Relaxed structures: RhCo3Ni4Al8

Shear strain was applied to RhCo3Ni4Al8 between [110] and [001]. The strain is the decrease of the right angle between them, in hundredths of a radian. Only the atoms relaxed in the strained cells.

RhCo3Ni4Al8 (P4/mmm), relaxed in r2SCAN:
{"group": "P4/mmm", "cell": {"a": 2.862, "c": 22.989}, "sites": [["Al", "2g", 0, 0, 0.0608], ["Al", "2g", 0, 0, 0.1849], ["Al", "2g", 0, 0, 0.3069], ["Al", "2g", 0, 0, 0.4317], ["Co", "1c", 0.5, 0.5, 0], ["Co", "2h", 0.5, 0.5, 0.2454], ["Ni", "2h", 0.5, 0.5, 0.1227], ["Ni", "2h", 0.5, 0.5, 0.3691], ["Rh", "1d", 0.5, 0.5, 0.5]]}

RhCo3Ni4Al8 (P4/mmm), +0.75% shear strain between [110] and [001], relaxed in LDA:
{"group": "C2/m", "cell": {"a": 4.004, "b": 4.004, "c": 22.769, "beta": 90.43}, "sites": [["Al", "4i", 0.0001, 0, 0.815], ["Al", "4i", 0.0002, 0, 0.3065], ["Al", "4i", 0.0002, 0, 0.0605], ["Al", "4i", 0.0003, 0, 0.5685], ["Co", "2b", 0, 0.5, 0], ["Co", "4i", 0.0001, 0.5, 0.2454], ["Ni", "4i", 0, 0.5, 0.631], ["Ni", "4i", 0, 0.5, 0.1227], ["Rh", "2d", 0, 0.5, 0.5]]}

RhCo3Ni4Al8 (P4/mmm), +0.75% shear strain between [110] and [001], relaxed in r2SCAN:
{"group": "C2/m", "cell": {"a": 4.047, "b": 4.047, "c": 22.992, "beta": 90.43}, "sites": [["Al", "4i", 0, 0, 0.8151], ["Al", "4i", 0.0002, 0, 0.0608], ["Al", "4i", 0.0002, 0, 0.5683], ["Al", "4i", 0.0002, 0, 0.3069], ["Co", "2b", 0, 0.5, 0], ["Co", "4i", 0.0002, 0.5, 0.2454], ["Ni", "4i", 0.0001, 0.5, 0.1227], ["Ni", "4i", 0.0001, 0.5, 0.3691], ["Rh", "2d", 0, 0.5, 0.5]]}

RhCo3Ni4Al8 (P4/mmm), +1.5% shear strain between [110] and [001], relaxed in LDA:
{"group": "C2/m", "cell": {"a": 4.004, "b": 4.004, "c": 22.769, "beta": 90.86}, "sites": [["Al", "4i", 0.0002, 0, 0.815], ["Al", "4i", 0.0003, 0, 0.3065], ["Al", "4i", 0.0003, 0, 0.0605], ["Al", "4i", 0.0005, 0, 0.5685], ["Co", "2b", 0, 0.5, 0], ["Co", "4i", 0.0002, 0.5, 0.2454], ["Ni", "4i", 0, 0.5, 0.631], ["Ni", "4i", 0.0001, 0.5, 0.1227], ["Rh", "2d", 0, 0.5, 0.5]]}

RhCo3Ni4Al8 (P4/mmm), +1.5% shear strain between [110] and [001], relaxed in r2SCAN:
{"group": "C2/m", "cell": {"a": 4.047, "b": 4.047, "c": 22.993, "beta": 90.86}, "sites": [["Al", "4i", 0, 0, 0.8151], ["Al", "4i", 0.0004, 0, 0.0608], ["Al", "4i", 0.0004, 0, 0.5683], ["Al", "4i", 0.0005, 0, 0.3069], ["Co", "2b", 0, 0.5, 0], ["Co", "4i", 0.0004, 0.5, 0.2454], ["Ni", "4i", 0.0002, 0.5, 0.1227], ["Ni", "4i", 0.0002, 0.5, 0.3691], ["Rh", "2d", 0, 0.5, 0.5]]}

RhCo3Ni4Al8 (P4/mmm), +2.25% shear strain between [110] and [001], relaxed in LDA:
{"group": "C2/m", "cell": {"a": 4.004, "b": 4.004, "c": 22.77, "beta": 91.29}, "sites": [["Al", "4i", 0.0004, 0, 0.815], ["Al", "4i", 0.0005, 0, 0.3065], ["Al", "4i", 0.0005, 0, 0.0605], ["Al", "4i", 0.0008, 0, 0.5685], ["Co", "2b", 0, 0.5, 0], ["Co", "4i", 0.0003, 0.5, 0.2454], ["Ni", "4i", 0, 0.5, 0.631], ["Ni", "4i", 0.0001, 0.5, 0.1227], ["Rh", "2d", 0, 0.5, 0.5]]}

RhCo3Ni4Al8 (P4/mmm), +2.25% shear strain between [110] and [001], relaxed in r2SCAN:
{"group": "C2/m", "cell": {"a": 4.047, "b": 4.047, "c": 22.993, "beta": 91.29}, "sites": [["Al", "4i", 0, 0, 0.8151], ["Al", "4i", 0.0005, 0, 0.0608], ["Al", "4i", 0.0005, 0, 0.5683], ["Al", "4i", 0.0007, 0, 0.3069], ["Co", "2b", 0, 0.5, 0], ["Co", "4i", 0.0006, 0.5, 0.2454], ["Ni", "4i", 0.0003, 0.5, 0.1226], ["Ni", "4i", 0.0004, 0.5, 0.3691], ["Rh", "2d", 0, 0.5, 0.5]]}
